Relaxed structures: Fe2CoNiGe8

In Fe2CoNiGe8, every Co atom was replaced by Mn, Rh, Ir or Pt. Each began in the structure of Fe2CoNiGe8, and the atoms and the lattice relaxed within its symmetry.

Fe2MnNiGe8 (Immm), spin-polarized, relaxed in r2SCAN (doubtful):
{"group": "Immm", "cell": {"a": 6.036, "b": 8.209, "c": 8.278}, "sites": [["Fe", "4e", 0.2497, 0.5, 0.5], ["Ge", "4g", 0, 0.216, 0], ["Ge", "4h", 0, 0.2875, 0.5], ["Ge", "8m", 0.2465, 0, 0.277], ["Mn", "2c", 0, 0, 0.5], ["Ni", "2d", 0, 0.5, 0]]}

Fe2NiRhGe8 (Immm), spin-polarized, relaxed in r2SCAN:
{"group": "Immm", "cell": {"a": 6.251, "b": 8.193, "c": 8.202}, "sites": [["Fe", "4e", 0.249, 0, 0], ["Ge", "4g", 0, 0.2128, 0], ["Ge", "4h", 0, 0.2919, 0.5], ["Ge", "8m", 0.2434, 0.5, 0.221], ["Ni", "2d", 0, 0.5, 0], ["Rh", "2c", 0, 0, 0.5]]}

Fe2NiIrGe8 (Immm), spin-polarized, relaxed in r2SCAN:
{"group": "Immm", "cell": {"a": 6.282, "b": 8.202, "c": 8.204}, "sites": [["Fe", "4e", 0.2491, 0.5, 0.5], ["Ge", "4g", 0, 0.207, 0], ["Ge", "4h", 0, 0.2879, 0.5], ["Ge", "8m", 0.2421, 0, 0.2788], ["Ir", "2d", 0, 0.5, 0], ["Ni", "2c", 0, 0, 0.5]]}

Fe2NiPtGe8 (Immm), spin-polarized, relaxed in r2SCAN:
{"group": "Immm", "cell": {"a": 6.42, "b": 8.153, "c": 8.169}, "sites": [["Fe", "4e", 0.2464, 0.5, 0.5], ["Ge", "4g", 0, 0.2027, 0], ["Ge", "4h", 0, 0.2878, 0.5], ["Ge", "8m", 0.2369, 0, 0.2795], ["Ni", "2c", 0, 0, 0.5], ["Pt", "2d", 0, 0.5, 0]]}

Fe2NiPtGe8 (Immm), held on the lattice of Fe2CoNiGe8, spin-polarized, relaxed in PBEsol:
{"group": "Immm", "cell": {"a": 6.081, "b": 8.053, "c": 8.054}, "sites": [["Fe", "4e", 0.2422, 0, 0], ["Ge", "4g", 0, 0.2166, 0], ["Ge", "4h", 0, 0.296, 0.5], ["Ge", "8m", 0.2356, 0.5, 0.2247], ["Ni", "2d", 0, 0.5, 0], ["Pt", "2c", 0, 0, 0.5]]}

Fe2NiPtGe8 (Immm), held on the lattice of Fe2CoNiGe8, spin-polarized, relaxed in r2SCAN:
{"group": "Immm", "cell": {"a": 6.182, "b": 8.061, "c": 8.066}, "sites": [["Fe", "4e", 0.2449, 0, 0], ["Ge", "4g", 0, 0.2145, 0], ["Ge", "4h", 0, 0.2961, 0.5], ["Ge", "8m", 0.2358, 0.5, 0.2229], ["Ni", "2d", 0, 0.5, 0], ["Pt", "2c", 0, 0, 0.5]]}
